Relaxed structures: NbV4Pt5

The amount of Au in NbV4Pt5 was varied, by putting it in place of one Pt atom (site 3 of 3) in cells of 20 and 10 atoms. In each cell the atoms and the lattice relaxed.

NbV4Pt5 (P4/mmm), relaxed in HISS:
{"group": "P4/mmm", "cell": {"a": 2.683, "c": 19.663}, "sites": [["Nb", "1a", 0, 0, 0], ["Pt", "1d", 0.5, 0.5, 0.5], ["Pt", "2h", 0.5, 0.5, 0.1073], ["Pt", "2h", 0.5, 0.5, 0.3035], ["V", "2g", 0, 0, 0.2051], ["V", "2g", 0, 0, 0.4016]]}

Au substituting for Pt (site 3 of 3) in NbV4Pt5 (P4/mmm), 10% Au, relaxed in r2SCAN:
20
Lattice="-2.7094 2.7094 0 -2.7094 -2.7094 0 2.7094 0 19.8041" pbc="T T T"
Pt -1.355 -1.355 2.128
Pt -1.355 1.355 2.113
V -2.709 0 4.001
V 0 0 4.001
Au -1.355 -1.355 5.993
Pt -1.355 1.355 6.057
V -2.709 0 8.017
V 0 0 8.017
Pt -1.355 -1.355 9.936
Pt -1.355 1.355 9.942
V -2.709 0 11.873
V 0 0 11.873
Pt -1.355 -1.355 13.796
Pt -1.355 1.355 13.8
V -2.709 0 15.738
V 0 0 15.738
Pt -1.355 -1.355 17.639
Pt -1.355 1.355 17.631
Nb -2.709 0 19.777
Nb 0 0 19.777

Au substituting for Pt (site 3 of 3) in NbV4Pt5 (P4/mmm), 10% Au, relaxed in PBEsol:
20
Lattice="-2.6954 2.6954 0 -2.6954 -2.6954 0 2.6954 0 19.668" pbc="T T T"
Pt -1.348 -1.348 2.113
Pt -1.348 1.348 2.1
V -2.695 0 3.976
V 0 0 3.976
Au -1.348 -1.348 5.959
Pt -1.348 1.348 6.004
V -2.695 0 7.959
V 0 0 7.959
Pt -1.348 -1.348 9.864
Pt -1.348 1.348 9.871
V -2.695 0 11.791
V 0 0 11.791
Pt -1.348 -1.348 13.702
Pt -1.348 1.348 13.703
V -2.695 0 15.63
V 0 0 15.63
Pt -1.348 -1.348 17.52
Pt -1.348 1.348 17.513
Nb -2.695 0 19.643
Nb 0 0 19.643

Au substituting for Pt (site 3 of 3) in NbV4Pt5 (P4/mmm), 10% Au, relaxed in r2SCAN+SOC:
20
Lattice="-2.7071 2.7071 0 -2.7071 -2.7071 0 2.7071 0 19.7899" pbc="T T T"
Pt -1.354 -1.354 2.127
Pt -1.354 1.354 2.117
V -2.707 0 4.002
V 0 0 4.002
Au -1.354 -1.354 5.993
Pt -1.354 1.354 6.048
V -2.707 0 8.009
V 0 0 8.009
Pt -1.354 -1.354 9.927
Pt -1.354 1.354 9.932
V -2.707 0 11.863
V 0 0 11.863
Pt -1.354 -1.354 13.785
Pt -1.354 1.354 13.788
V -2.707 0 15.726
V 0 0 15.726
Pt -1.354 -1.354 17.625
Pt -1.354 1.354 17.619
Nb -2.707 0 19.764
Nb 0 0 19.764

Au substituting for Pt (site 3 of 3) in NbV4Pt5 (P4/mmm), 20% Au, relaxed in r2SCAN:
10
Lattice="2.7177 0 0 0 2.7177 0 0 0 19.8648" pbc="T T T"
Pt 1.359 1.359 2.092
V 0 0 3.966
Au 1.359 1.359 6.037
V 0 0 8.096
Pt 1.359 1.359 9.998
V 0 0 11.929
Pt 1.359 1.359 13.852
V 0 0 15.786
Pt 1.359 1.359 17.683
Nb 0 0 19.818

Au substituting for Pt (site 3 of 3) in NbV4Pt5 (P4/mmm), 20% Au, relaxed in PBEsol:
10
Lattice="2.7026 0 0 0 2.7026 0 0 0 19.7316" pbc="T T T"
Pt 1.351 1.351 2.079
V 0 0 3.94
Au 1.351 1.351 5.995
V 0 0 8.037
Pt 1.351 1.351 9.931
V 0 0 11.849
Pt 1.351 1.351 13.758
V 0 0 15.681
Pt 1.351 1.351 17.566
Nb 0 0 19.686

Au substituting for Pt (site 3 of 3) in NbV4Pt5 (P4/mmm), 20% Au, relaxed in r2SCAN+SOC:
10
Lattice="2.7161 0 0 0 2.7161 0 0 0 19.8333" pbc="T T T"
Pt 1.358 1.358 2.095
V 0 0 3.964
Au 1.358 1.358 6.028
V 0 0 8.078
Pt 1.358 1.358 9.978
V 0 0 11.907
Pt 1.358 1.358 13.828
V 0 0 15.761
Pt 1.358 1.358 17.655
Nb 0 0 19.789

Au substituting for Pt (site 3 of 3) in NbV4Pt5 (P4/mmm), 20% Au, relaxed in HISS:
10
Lattice="2.6957 0 0 0 2.6957 0 0 0 19.8603" pbc="T T T"
Pt 1.348 1.348 2.059
V 0 0 3.954
Au 1.348 1.348 6.027
V 0 0 8.095
Pt 1.348 1.348 10.001
V 0 0 11.931
Pt 1.348 1.348 13.859
V 0 0 15.791
Pt 1.348 1.348 17.706
Nb 0 0 19.81

Au substituting for Pt (site 3 of 3) in NbV4Pt5 (P4/mmm), 20% Au, relaxed in HSE06:
10
Lattice="2.7034 0 0 0 2.7034 0 0 0 19.8602" pbc="T T T"
Pt 1.352 1.352 2.072
V 0 0 3.957
Au 1.352 1.352 6.03
V 0 0 8.095
Pt 1.352 1.352 9.997
V 0 0 11.93
Pt 1.352 1.352 13.856
V 0 0 15.786
Pt 1.352 1.352 17.697
Nb 0 0 19.811
